Relaxed structures: PdP2

A uniaxial stress strained PdP2 along [001]. Positive strain is tensile. The atoms and the rest of the lattice relaxed, so that the only stress is the imposed one.

PdP2 (C2/c), relaxed in HSE06 (VASP):
{"group": "C2/c", "cell": {"a": 6.873, "b": 5.831, "c": 5.859, "beta": 121.49}, "sites": [["P", "8f", 0.1854, 0.1245, 0.8338], ["Pd", "4d", 0.25, 0.25, 0.5]]}

PdP2 (C2/c), -0.8% uniaxial strain along [001], relaxed in HSE06 (VASP):
{"group": "C2/c", "cell": {"a": 6.89, "b": 5.842, "c": 5.812, "beta": 121.47}, "sites": [["P", "8f", 0.1848, 0.124, 0.8337], ["Pd", "4d", 0.25, 0.25, 0.5]]}

PdP2 (C2/c), -0.8% uniaxial strain along [001], relaxed in PBEsol (Quantum ESPRESSO):
{"group": "C2/c", "cell": {"a": 6.798, "b": 5.862, "c": 5.813, "beta": 122.03}, "sites": [["P", "8f", 0.1891, 0.122, 0.8351], ["Pd", "4d", 0.25, 0.25, 0.5]]}

PdP2 (C2/c), -0.8% uniaxial strain along [001], relaxed in r2SCAN (VASP):
{"group": "C2/c", "cell": {"a": 6.908, "b": 5.87, "c": 5.833, "beta": 121.72}, "sites": [["P", "8f", 0.1853, 0.124, 0.834], ["Pd", "4d", 0.25, 0.25, 0.5]]}

PdP2 (C2/c), -1.6% uniaxial strain along [001], relaxed in HSE06 (VASP):
{"group": "C2/c", "cell": {"a": 6.909, "b": 5.853, "c": 5.765, "beta": 121.48}, "sites": [["P", "8f", 0.1841, 0.1235, 0.8337], ["Pd", "4d", 0.25, 0.25, 0.5]]}

PdP2 (C2/c), -1.6% uniaxial strain along [001], relaxed in PBEsol (Quantum ESPRESSO):
{"group": "C2/c", "cell": {"a": 6.818, "b": 5.875, "c": 5.766, "beta": 122.05}, "sites": [["P", "8f", 0.1884, 0.1215, 0.8351], ["Pd", "4d", 0.25, 0.25, 0.5]]}

PdP2 (C2/c), -1.6% uniaxial strain along [001], relaxed in r2SCAN (VASP):
{"group": "C2/c", "cell": {"a": 6.925, "b": 5.881, "c": 5.786, "beta": 121.73}, "sites": [["P", "8f", 0.1847, 0.1235, 0.8339], ["Pd", "4d", 0.25, 0.25, 0.5]]}

PdP2 (C2/c), -2.4% uniaxial strain along [001], relaxed in HSE06 (VASP):
{"group": "C2/c", "cell": {"a": 6.932, "b": 5.864, "c": 5.718, "beta": 121.52}, "sites": [["P", "8f", 0.1834, 0.123, 0.8336], ["Pd", "4d", 0.25, 0.25, 0.5]]}

PdP2 (C2/c), -2.4% uniaxial strain along [001], relaxed in PBEsol (Quantum ESPRESSO):
{"group": "C2/c", "cell": {"a": 6.846, "b": 5.888, "c": 5.719, "beta": 122.15}, "sites": [["P", "8f", 0.1875, 0.1209, 0.835], ["Pd", "4d", 0.25, 0.25, 0.5]]}

PdP2 (C2/c), -2.4% uniaxial strain along [001], relaxed in r2SCAN (VASP):
{"group": "C2/c", "cell": {"a": 6.947, "b": 5.892, "c": 5.739, "beta": 121.77}, "sites": [["P", "8f", 0.184, 0.1231, 0.8339], ["Pd", "4d", 0.25, 0.25, 0.5]]}

PdP2 (C2/c), -2.4% uniaxial strain along [001], other dimensions held, relaxed in HSE06 (VASP):
{"group": "C2/c", "cell": {"a": 6.828, "b": 5.832, "c": 5.718, "beta": 120.88}, "sites": [["P", "8f", 0.185, 0.123, 0.3347], ["Pd", "4c", 0.25, 0.25, 0]]}

PdP2 (C2/c), -2.4% uniaxial strain along [001], other dimensions held, relaxed in PBEsol (Quantum ESPRESSO):
{"group": "C2/c", "cell": {"a": 6.734, "b": 5.85, "c": 5.719, "beta": 121.41}, "sites": [["P", "8f", 0.1893, 0.1211, 0.8362], ["Pd", "4d", 0.25, 0.25, 0.5]]}

PdP2 (C2/c), -2.4% uniaxial strain along [001], other dimensions held, relaxed in r2SCAN (VASP):
{"group": "C2/c", "cell": {"a": 6.848, "b": 5.859, "c": 5.739, "beta": 121.12}, "sites": [["P", "8f", 0.1854, 0.1231, 0.8349], ["Pd", "4d", 0.25, 0.25, 0.5]]}
